Relaxed structures from a DFT study of Cl on Si's site in Si (Fd-3m)

They can include metastable forms, forms that only their symmetry keeps from distorting, and reference structures, such as a clean host or a free molecule. Many lattices were held, and may come from another functional.

A supercell with the defect (1 Cl and 63 Si atoms, charge +1), relaxed in r2SCAN:
64
Lattice="0 0 10.8796 0 -10.8796 0 10.8796 0 0" pbc="T T T"
Cl 0.832 -10.05 0.531
Si 6.119 -10.2 0.679
Si 3.422 -7.458 0.699
Si 8.813 -7.455 0.651
Si 0.68 -4.761 0.679
Si 6.117 -4.763 0.679
Si 3.425 -2.067 0.651
Si 8.819 -2.061 0.707
Si 4.771 -8.838 2.039
Si 2.042 -6.109 2.039
Si 7.471 -6.114 2.044
Si 4.766 -3.409 2.044
Si 10.198 -3.414 2.04
Si 7.466 -0.682 2.04
Si 10.004 -8.64 2.234
Si 2.24 -0.876 2.234
Si 3.425 -10.172 3.425
Si 8.819 -10.229 3.419
Si 0.708 -7.455 3.425
Si 6.123 -7.479 3.401
Si 3.401 -4.757 3.401
Si 8.837 -4.763 3.401
Si 0.651 -2.061 3.419
Si 6.117 -2.043 3.401
Si 2.041 -8.839 4.772
Si 7.472 -8.838 4.766
Si 4.761 -6.119 4.758
Si 10.194 -6.114 4.767
Si 2.042 -3.408 4.766
Si 7.48 -3.4 4.758
Si 4.766 -0.686 4.767
Si 10.198 -0.682 4.771
Si 0.68 -10.2 6.119
Si 6.117 -10.201 6.121
Si 3.403 -7.477 6.12
Si 8.837 -7.479 6.115
Si 0.679 -4.763 6.121
Si 6.12 -4.76 6.118
Si 3.401 -2.043 6.115
Si 8.837 -2.043 6.121
Si 4.764 -8.833 7.474
Si 10.199 -8.838 7.467
Si 2.047 -6.116 7.474
Si 7.48 -6.119 7.478
Si 4.761 -3.4 7.477
Si 10.194 -3.409 7.472
Si 2.042 -0.681 7.467
Si 7.471 -0.686 7.472
Si 3.421 -10.221 8.817
Si 8.813 -10.172 8.813
Si 0.659 -7.459 8.817
Si 6.118 -7.477 8.835
Si 3.403 -4.762 8.835
Si 8.837 -4.757 8.837
Si 0.708 -2.067 8.813
Si 6.123 -2.043 8.837
Si 10.003 -0.877 9.997
Si 2.17 -8.71 10.068
Si 7.466 -8.839 10.197
Si 4.764 -6.116 10.191
Si 10.2 -6.109 10.196
Si 2.041 -3.414 10.197
Si 7.472 -3.408 10.196
Si 4.771 -0.681 10.196

A supercell with the defect (1 Cl and 215 Si atoms, charge +1), relaxed in r2SCAN:
216
Lattice="0 0 16.3194 0 -16.3194 0 16.3194 0 0" pbc="T T T"
Si 3.426 -2.065 0.65
Si 6.132 -15.639 0.679
Si 11.549 -15.639 0.679
Si 3.431 -12.889 0.707
Si 8.841 -12.917 0.679
Si 14.25 -12.889 0.66
Si 0.681 -10.188 0.679
Si 6.135 -10.188 0.681
Si 11.553 -10.192 0.675
Si 3.404 -7.481 0.678
Si 8.842 -7.481 0.679
Si 14.278 -7.48 0.679
Si 0.681 -4.771 0.679
Si 6.132 -4.771 0.674
Si 11.549 -4.774 0.681
Si 14.25 -2.07 0.706
Si 8.842 -2.043 0.678
Cl 0.485 -15.445 0.875
Si 4.778 -14.277 2.041
Si 10.195 -14.277 2.042
Si 7.485 -11.556 2.04
Si 2.039 -11.542 2.041
Si 12.904 -11.543 2.047
Si 4.764 -8.837 2.039
Si 10.198 -8.837 2.042
Si 15.638 -8.834 2.042
Si 2.042 -6.125 2.04
Si 7.486 -6.124 2.042
Si 12.917 -6.124 2.04
Si 4.775 -3.414 2.042
Si 10.198 -3.403 2.039
Si 15.639 -3.417 2.041
Si 7.486 -0.681 2.04
Si 12.903 -0.678 2.041
Si 15.502 -14.141 2.178
Si 2.252 -0.89 2.257
Si 14.249 -15.658 3.43
Si 3.431 -15.612 3.43
Si 8.841 -15.64 3.401
Si 0.7 -12.889 3.43
Si 6.13 -12.915 3.404
Si 11.554 -12.918 3.401
Si 3.407 -10.194 3.403
Si 8.841 -10.197 3.4
Si 14.279 -10.193 3.401
Si 0.681 -7.48 3.401
Si 6.122 -7.48 3.4
Si 11.558 -7.48 3.4
Si 3.4 -4.763 3.396
Si 8.841 -4.761 3.4
Si 14.276 -4.768 3.403
Si 0.653 -2.07 3.429
Si 6.124 -2.039 3.396
Si 11.555 -2.045 3.403
Si 2.039 -14.277 4.776
Si 7.485 -14.278 4.763
Si 12.904 -14.271 4.776
Si 4.763 -11.559 4.76
Si 10.197 -11.556 4.763
Si 15.632 -11.543 4.776
Si 2.042 -8.837 4.761
Si 7.481 -8.838 4.761
Si 12.917 -8.836 4.763
Si 4.762 -6.12 4.759
Si 10.199 -6.12 4.76
Si 15.639 -6.124 4.762
Si 2.045 -3.417 4.774
Si 7.481 -3.401 4.759
Si 12.92 -3.401 4.759
Si 4.779 -0.684 4.774
Si 10.198 -0.681 4.761
Si 15.639 -0.678 4.776
Si 0.681 -15.639 6.131
Si 6.135 -15.637 6.13
Si 11.552 -15.643 6.127
Si 3.407 -12.916 6.124
Si 8.841 -12.918 6.121
Si 14.279 -12.918 6.125
Si 0.685 -10.191 6.127
Si 6.123 -10.199 6.119
Si 11.56 -10.198 6.12
Si 3.403 -7.48 6.119
Si 8.84 -7.479 6.119
Si 14.279 -7.48 6.121
Si 0.679 -4.774 6.13
Si 6.121 -4.76 6.117
Si 11.56 -4.762 6.119
Si 3.4 -2.039 6.119
Si 8.841 -2.042 6.119
Si 14.277 -2.045 6.124
Si 4.764 -14.279 7.482
Si 10.198 -14.277 7.482
Si 15.638 -14.277 7.484
Si 2.042 -11.557 7.481
Si 7.481 -11.558 7.48
Si 12.917 -11.556 7.482
Si 4.763 -8.84 7.479
Si 10.199 -8.838 7.48
Si 15.638 -8.837 7.482
Si 2.044 -6.125 7.484
Si 7.48 -6.119 7.479
Si 12.919 -6.12 7.48
Si 4.762 -3.401 7.478
Si 10.201 -3.402 7.479
Si 15.64 -3.403 7.481
Si 2.043 -0.682 7.483
Si 7.486 -0.683 7.484
Si 12.918 -0.681 7.481
Si 3.404 -15.64 8.838
Si 8.842 -15.639 8.837
Si 14.278 -15.64 8.838
Si 0.681 -12.917 8.839
Si 6.122 -12.918 8.839
Si 11.558 -12.918 8.839
Si 3.403 -10.199 8.838
Si 8.84 -10.199 8.839
Si 14.279 -10.197 8.839
Si 0.681 -7.481 8.837
Si 6.122 -7.48 8.838
Si 11.56 -7.479 8.839
Si 3.403 -4.762 8.837
Si 8.841 -4.761 8.838
Si 14.279 -4.761 8.838
Si 0.682 -2.043 8.838
Si 6.123 -2.043 8.837
Si 11.56 -2.042 8.838
Si 2.042 -14.278 10.194
Si 7.486 -14.276 10.194
Si 12.917 -14.278 10.195
Si 4.762 -11.559 10.198
Si 10.199 -11.558 10.199
Si 15.639 -11.556 10.195
Si 2.044 -8.835 10.193
Si 7.48 -8.839 10.199
Si 12.919 -8.838 10.199
Si 4.762 -6.121 10.198
Si 10.2 -6.119 10.199
Si 15.637 -6.125 10.194
Si 2.041 -3.403 10.195
Si 7.481 -3.401 10.198
Si 12.92 -3.401 10.198
Si 4.764 -0.681 10.195
Si 10.195 -0.683 10.193
Si 15.639 -0.681 10.194
Si 0.681 -15.639 11.548
Si 6.132 -15.644 11.547
Si 11.549 -15.637 11.545
Si 14.276 -12.915 11.55
Si 0.679 -10.188 11.545
Si 0.686 -4.771 11.547
Si 3.4 -12.922 11.556
Si 8.841 -12.919 11.557
Si 6.121 -10.201 11.559
Si 11.56 -10.199 11.557
Si 3.403 -7.481 11.556
Si 8.841 -7.48 11.558
Si 14.28 -7.48 11.557
Si 6.123 -4.763 11.556
Si 11.562 -4.76 11.559
Si 3.407 -2.046 11.551
Si 8.842 -2.043 11.556
Si 14.283 -2.039 11.556
Si 4.775 -14.277 12.904
Si 10.198 -14.279 12.915
Si 15.638 -14.278 12.901
Si 7.481 -11.559 12.918
Si 12.92 -11.559 12.917
Si 2.045 -11.545 12.901
Si 4.762 -8.841 12.918
Si 10.201 -8.84 12.917
Si 15.64 -8.837 12.915
Si 2.041 -6.124 12.915
Si 7.481 -6.121 12.917
Si 12.92 -6.12 12.918
Si 4.763 -3.402 12.916
Si 10.201 -3.401 12.918
Si 15.638 -3.414 12.904
Si 2.042 -0.681 12.899
Si 7.485 -0.681 12.915
Si 12.905 -0.684 12.901
Si 14.25 -15.612 14.248
Si 0.654 -12.889 14.249
Si 3.426 -15.669 14.253
Si 8.842 -15.64 14.276
Si 6.124 -12.922 14.279
Si 11.555 -12.916 14.273
Si 3.4 -10.2 14.279
Si 8.841 -10.199 14.276
Si 14.277 -10.194 14.273
Si 0.682 -7.481 14.276
Si 6.123 -7.481 14.276
Si 11.56 -7.48 14.276
Si 3.407 -4.768 14.272
Si 8.842 -4.762 14.276
Si 14.283 -4.763 14.279
Si 0.71 -2.065 14.253
Si 6.129 -2.046 14.272
Si 11.561 -2.039 14.279
Si 2.252 -14.062 15.428
Si 15.423 -0.891 15.427
Si 7.486 -14.278 15.637
Si 12.903 -14.278 15.64
Si 10.198 -11.557 15.638
Si 4.778 -11.545 15.634
Si 15.639 -11.542 15.641
Si 2.043 -8.836 15.636
Si 7.486 -8.835 15.636
Si 12.918 -8.837 15.638
Si 4.764 -6.124 15.638
Si 10.196 -6.125 15.636
Si 15.639 -6.125 15.637
Si 2.042 -3.419 15.637
Si 7.485 -3.403 15.638
Si 12.906 -3.417 15.634
Si 4.78 -0.681 15.637
Si 10.197 -0.682 15.636

A supercell with the defect (1 Cl and 63 Si atoms, charge +1), relaxed in HSE06 with r2SCAN's correction to the forces for the k-mesh:
64
Lattice="0 0 10.8634 0 -10.8634 0 10.8634 0 0" pbc="T T T"
Si 3.422 -2.062 0.641
Si 6.116 -10.184 0.676
Si 8.815 -7.454 0.662
Si 3.423 -7.442 0.707
Si 0.682 -4.758 0.676
Si 6.117 -4.755 0.678
Si 8.804 -2.061 0.711
Cl 0.581 -10.018 0.78
Si 4.769 -8.823 2.037
Si 2.036 -6.098 2.043
Si 7.468 -6.107 2.041
Si 4.761 -3.399 2.042
Si 10.185 -3.41 2.036
Si 7.459 -0.672 2.043
Si 10.089 -8.724 2.133
Si 2.243 -0.881 2.241
Si 3.428 -10.154 3.421
Si 8.813 -10.194 3.408
Si 0.696 -7.454 3.407
Si 6.117 -7.465 3.397
Si 8.826 -4.756 3.395
Si 3.399 -4.749 3.395
Si 0.647 -2.061 3.418
Si 6.111 -2.038 3.395
Si 2.035 -8.82 4.761
Si 7.465 -8.822 4.757
Si 4.753 -6.107 4.753
Si 10.18 -6.107 4.754
Si 2.045 -3.398 4.759
Si 7.469 -3.393 4.752
Si 4.765 -0.681 4.761
Si 10.178 -0.672 4.762
Si 0.682 -10.184 6.105
Si 6.114 -10.18 6.107
Si 3.4 -7.467 6.11
Si 8.825 -7.465 6.104
Si 0.68 -4.756 6.105
Si 6.113 -4.752 6.108
Si 3.402 -2.038 6.105
Si 8.826 -2.038 6.11
Si 4.758 -8.821 7.463
Si 10.184 -8.823 7.452
Si 2.044 -6.104 7.459
Si 7.468 -6.107 7.468
Si 4.754 -3.393 7.467
Si 10.179 -3.4 7.46
Si 2.041 -0.676 7.453
Si 7.46 -0.681 7.457
Si 3.418 -10.212 8.804
Si 8.8 -10.154 8.793
Si 6.112 -7.467 8.822
Si 0.651 -7.442 8.799
Si 3.402 -4.759 8.82
Si 8.827 -4.749 8.822
Si 0.717 -2.062 8.799
Si 6.116 -2.038 8.819
Si 2.217 -8.639 10.004
Si 9.979 -0.883 9.977
Si 7.46 -8.82 10.186
Si 4.763 -6.104 10.178
Si 10.179 -6.099 10.185
Si 2.04 -3.412 10.182
Si 7.462 -3.398 10.177
Si 4.768 -0.676 10.181

A supercell with the defect (1 Cl and 63 Si atoms, charge +1), relaxed in PBEsol with r2SCAN's correction to the forces for the k-mesh:
64
Lattice="0 0 10.8716 0 -10.8716 0 10.8716 0 0" pbc="T T T"
Si 3.423 -2.062 0.64
Si 6.119 -10.191 0.678
Cl 0.625 -10.076 0.736
Si 8.824 -7.463 0.659
Si 3.423 -7.447 0.709
Si 0.682 -4.76 0.677
Si 6.121 -4.758 0.678
Si 8.81 -2.059 0.714
Si 4.772 -8.827 2.04
Si 2.038 -6.101 2.045
Si 7.475 -6.114 2.043
Si 4.762 -3.4 2.045
Si 10.191 -3.412 2.039
Si 7.462 -0.673 2.047
Si 10.093 -8.73 2.139
Si 2.232 -0.868 2.231
Si 3.429 -10.159 3.425
Si 8.819 -10.205 3.411
Si 0.701 -7.462 3.407
Si 6.122 -7.47 3.4
Si 3.401 -4.751 3.399
Si 8.832 -4.761 3.398
Si 0.645 -2.059 3.421
Si 6.115 -2.039 3.399
Si 2.037 -8.825 4.767
Si 7.471 -8.827 4.76
Si 4.756 -6.112 4.756
Si 10.187 -6.114 4.755
Si 2.046 -3.397 4.761
Si 7.475 -3.395 4.756
Si 4.767 -0.681 4.764
Si 10.184 -0.673 4.769
Si 0.681 -10.191 6.111
Si 6.118 -10.187 6.112
Si 3.402 -7.471 6.115
Si 8.831 -7.47 6.108
Si 0.681 -4.758 6.109
Si 6.118 -4.756 6.112
Si 3.405 -2.039 6.109
Si 8.832 -2.039 6.116
Si 4.759 -8.826 7.471
Si 10.19 -8.827 7.458
Si 2.045 -6.109 7.466
Si 7.474 -6.112 7.474
Si 4.758 -3.396 7.472
Si 10.185 -3.4 7.468
Si 2.043 -0.677 7.457
Si 7.466 -0.681 7.464
Si 3.419 -10.22 8.811
Si 8.806 -10.159 8.801
Si 6.115 -7.471 8.829
Si 0.651 -7.448 8.808
Si 3.404 -4.763 8.826
Si 8.832 -4.752 8.83
Si 0.72 -2.062 8.807
Si 6.121 -2.039 8.826
Si 2.206 -8.658 10.025
Si 9.998 -0.87 9.997
Si 7.463 -8.825 10.193
Si 4.764 -6.109 10.186
Si 10.186 -6.101 10.192
Si 2.042 -3.416 10.188
Si 7.47 -3.397 10.185
Si 4.773 -0.677 10.187

A supercell with the defect (1 Cl and 63 Si atoms, charge +1), relaxed in PBEsol with r2SCAN's correction to the forces for the k-mesh:
64
Lattice="0 0 10.8716 0 -10.8716 0 10.8716 0 0" pbc="T T T"
Cl 0.921 -10.321 0.442
Si 8.796 -7.438 0.643
Si 3.435 -2.074 0.64
Si 6.111 -10.191 0.681
Si 3.406 -7.467 0.702
Si 0.679 -4.755 0.68
Si 6.109 -4.752 0.679
Si 8.822 -2.045 0.71
Si 4.767 -8.823 2.044
Si 2.038 -6.102 2.037
Si 7.461 -6.1 2.046
Si 10.189 -3.405 2.042
Si 7.456 -0.675 2.042
Si 4.759 -3.401 2.05
Si 2.224 -0.849 2.188
Si 9.868 -8.517 2.362
Si 3.421 -10.161 3.419
Si 8.783 -10.223 3.447
Si 6.121 -7.469 3.402
Si 0.716 -7.438 3.435
Si 3.396 -4.755 3.397
Si 8.833 -4.758 3.398
Si 0.65 -2.045 3.408
Si 6.114 -2.04 3.399
Si 2.037 -8.832 4.774
Si 7.451 -8.826 4.78
Si 4.753 -6.111 4.757
Si 10.185 -6.1 4.77
Si 2.039 -3.394 4.756
Si 7.474 -3.395 4.757
Si 4.76 -0.681 4.761
Si 10.189 -0.675 4.774
Si 0.678 -10.191 6.119
Si 6.106 -10.191 6.124
Si 3.399 -7.47 6.116
Si 8.829 -7.469 6.11
Si 0.68 -4.751 6.121
Si 6.117 -4.757 6.113
Si 3.403 -2.043 6.105
Si 8.832 -2.04 6.116
Si 4.761 -8.82 7.469
Si 10.187 -8.824 7.463
Si 2.04 -6.116 7.477
Si 7.474 -6.111 7.478
Si 4.756 -3.397 7.474
Si 10.18 -3.401 7.471
Si 2.045 -0.68 7.456
Si 7.469 -0.681 7.47
Si 3.439 -10.22 8.792
Si 8.811 -10.161 8.81
Si 0.658 -7.467 8.825
Si 6.115 -7.47 8.831
Si 3.403 -4.766 8.828
Si 8.834 -4.755 8.834
Si 0.718 -2.074 8.795
Si 6.126 -2.043 8.827
Si 10.04 -0.851 10.005
Si 2.18 -8.737 10.051
Si 7.456 -8.832 10.194
Si 4.753 -6.116 10.191
Si 10.193 -6.102 10.193
Si 2.041 -3.416 10.189
Si 7.474 -3.394 10.191
Si 4.774 -0.68 10.185
